RbLiH2Br2Cl2 (C2)

RbLiH2Br2Cl2 was derived from RbLiH2Cl4 (I222) by replacing 50% of the Cl by Br in an ordered pattern.

How was it computed?
GPAW relaxed the cell in PBEsol, with GPAW's PBE PAW data sets, plane waves to 450 eV, Gaussian smearing of 0.02 eV. A copy was also relaxed with the hybrid HSE06 (VASP) and the machine-learned potential PET-MAD-S 1.6.

Computing times, on virtual CPUs of a shared Intel Xeon server
Method | k-points | One run
PBEsol (GPAW) | 6×6×6 | 2.2 min on 2 CPUs
r2SCAN (GPAW) | 6×6×6 | 2.8 min on 6 CPUs
TASK (VASP) | 6×6×6 | not given
revM06 (VASP) | 3×3×3 | not given
HSE06 (VASP) | 3×3×3 | not given
PET-MAD-S 1.6 | n/a | under 1 s on 1 CPU
One run is the wall time to compute the 8-atom cell from scratch, at fixed geometry with those k-points, plus any analysis of its bands, orbitals and charges, which differs between methods. Semilocal runs correct the energies, forces and stresses of revM06 (VASP) and HSE06 (VASP) for a coarse k-mesh, and a single run's time leaves them out.

The formation energy's elemental references include the Br2 molecule. The HSE06 k-mesh is coarse, which can put its gap about 0.05 eV off.

Where are the atoms?
data_RbLiH2Br2Cl2
_symmetry_space_group_name_H-M 'C2'
_symmetry_Int_Tables_number 5
_cell_length_a 10.234
_cell_length_b 7.836
_cell_length_c 5.863
_cell_angle_alpha 90
_cell_angle_beta 123.33
_cell_angle_gamma 90
loop_
_atom_site_label
_atom_site_fract_x
_atom_site_fract_y
_atom_site_fract_z
H1 0.1682 0.5101 0.1415
Li1 0 0.5009 0.5
Br1 0.1825 0.3601 0.3931
Cl1 0.328 0.13 0.048
Rb1 0 0.9986 0

What is known of its stability?
At 0 K, PBEsol finds no imaginary vibration at the zone centre.

What does the calculation predict?
Band gap (eV): PBEsol gives 4.67, HSE06 gives 5.65
Formation energy (eV/atom): PBEsol gives −1.188, HSE06 gives −1.173, PET-MAD-S 1.6 gives −1.259
Volume per atom (Å³): PBEsol gives 24.55, HSE06 gives 26.96, PET-MAD-S 1.6 gives 25.51
Bulk modulus (GPa): PBEsol gives 12, PET-MAD-S 1.6 gives 12

In PBEsol the gap is direct; the valence edge is mainly Br p. TASK in the program VASP disagrees on the band gap, giving 7.57 eV.